Relaxed structures: TaB2

In TaB2, every Ta atom was replaced by Ti, Zr or Nb. Each began in the structure of TaB2, and the atoms and the lattice relaxed within its symmetry.

ZrB2 (P6/mmm), held on the lattice of TaB2, relaxed in r2SCAN:
{"group": "P6/mmm", "cell": {"a": 3.091, "c": 3.303}, "sites": [["B", "2d", "1/3", "2/3", 0.5], ["Zr", "1a", 0, 0, 0]]}
